Relaxed structures: KNbO3

In KNbO3, every K atom was replaced by Li, Na or Rb. Each began in the structure of KNbO3, and the atoms and the lattice relaxed within its symmetry.

KNbO3 (Amm2), relaxed in r2SCAN (VASP):
{"group": "Amm2", "cell": {"a": 4.004, "b": 5.75, "c": 5.775}, "sites": [["K", "2b", 0.5, 0, 0.5122], ["Nb", "2a", 0, 0, 0.9991], ["O", "2b", 0.5, 0, 0.0341], ["O", "4d", 0, 0.2478, 0.7813]]}

LiNbO3 (Amm2), unstable to distortion according to a learned potential, relaxed in PBE (GPAW):
{"group": "Amm2", "cell": {"a": 3.863, "b": 5.52, "c": 5.931}, "sites": [["Li", "2b", 0.5, 0, 0.3954], ["Nb", "2a", 0, 0, 0.0087], ["O", "2b", 0.5, 0, 0.0719], ["O", "4d", 0, 0.2401, 0.316]]}

LiNbO3 (Amm2), unstable to distortion according to a learned potential, relaxed in r2SCAN (VASP):
{"group": "Amm2", "cell": {"a": 3.891, "b": 5.541, "c": 5.916}, "sites": [["Li", "2b", 0.5, 0, 0.3955], ["Nb", "2a", 0, 0, 0.0107], ["O", "2b", 0.5, 0, 0.0733], ["O", "4d", 0, 0.2373, 0.3143]]}

NaNbO3 (Amm2), unstable to distortion according to a learned potential, relaxed in r2SCAN (VASP):
{"group": "Amm2", "cell": {"a": 3.948, "b": 5.642, "c": 5.748}, "sites": [["Na", "2b", 0.5, 0, 0.4695], ["Nb", "2a", 0, 0, 0.0042], ["O", "2b", 0.5, 0, 0.0496], ["O", "4d", 0, 0.2449, 0.2923]]}

RbNbO3 (Amm2), relaxed in PBE (GPAW):
{"group": "Amm2", "cell": {"a": 3.95, "b": 6.037, "c": 6.113}, "sites": [["Nb", "2a", 0, 0, 0.9815], ["O", "2b", 0.5, 0, 0.0412], ["O", "4d", 0, 0.2315, 0.7897], ["Rb", "2b", 0.5, 0, 0.5059]]}

RbNbO3 (Amm2), relaxed in r2SCAN (VASP):
{"group": "Amm2", "cell": {"a": 4.024, "b": 5.878, "c": 5.917}, "sites": [["Nb", "2a", 0, 0, 0.9923], ["O", "2b", 0.5, 0, 0.0347], ["O", "4d", 0, 0.242, 0.7843], ["Rb", "2b", 0.5, 0, 0.5124]]}

RbNbO3 (Amm2), held on the lattice of KNbO3, relaxed in PBE (GPAW):
{"group": "Amm2", "cell": {"a": 3.971, "b": 5.789, "c": 5.832}, "sites": [["Nb", "2a", 0, 0, 0.9923], ["O", "2b", 0.5, 0, 0.0344], ["O", "4d", 0, 0.2421, 0.7841], ["Rb", "2b", 0.5, 0, 0.5131]]}

RbNbO3 (Amm2), held on the lattice of KNbO3, relaxed in r2SCAN (VASP):
{"group": "Amm2", "cell": {"a": 4.004, "b": 5.75, "c": 5.775}, "sites": [["Nb", "2a", 0, 0, 0.9994], ["O", "2b", 0.5, 0, 0.0317], ["O", "4d", 0, 0.247, 0.7805], ["Rb", "2b", 0.5, 0, 0.5159]]}
